Computed properties of Ti2WGe6 (C222)

The starting structure is that of Ti2WSi6 (C222), with Si replaced by Ge.

The geometry is from PBEsol (GPAW, 550 eV cutoff) under symmetry constraints. Values from the machine-learned potential PET-MAD-S 1.6 follow a separate relaxation.

Computing times, on virtual CPUs of a shared server
Method | k-points | One run
PBEsol (GPAW) | 7×7×4 | 3.4 min on 2 CPUs
PET-MAD-S 1.6 | n/a | under 1 s on 1 CPU
One run is the wall time to compute the 9-atom cell from scratch, at fixed geometry with those k-points, plus any analysis of its bands, orbitals and charges, which differs between methods.

The density of states is a broadened average over interpolated bands, and can be 20% or more from the value at the Fermi level itself.

Formation energy (eV/atom): PBEsol gives −0.377, PET-MAD-S 1.6 gives −0.224
Volume per atom (Å³): PBEsol gives 15.22, PET-MAD-S 1.6 gives 15.40
Bulk modulus (GPa): PBEsol gives 151, PET-MAD-S 1.6 gives 128
Density of states at E_F (states/eV per atom): PBEsol gives 0.31
Shear modulus (GPa): PBEsol gives 116, PET-MAD-S 1.6 gives 95
Highest phonon at Γ (cm⁻¹): PBEsol gives 298, PET-MAD-S 1.6 gives 282

It has no band gap in PBEsol, and the states at the Fermi level are mainly Ti d and W d.

At 0 K, PBEsol finds no imaginary vibration at the zone centre.

data_Ti2WGe6
_symmetry_space_group_name_H-M 'C222'
_symmetry_Int_Tables_number 21
_cell_length_a 4.857
_cell_length_b 8.427
_cell_length_c 6.692
_cell_angle_alpha 90
_cell_angle_beta 90
_cell_angle_gamma 90
loop_
_atom_site_label
_atom_site_fract_x
_atom_site_fract_y
_atom_site_fract_z
Ti1 0.25 0.25 0.3327
Ge1 0 0.1683 0
Ge2 0.2435 0.0828 0.667
W1 0 0.5 0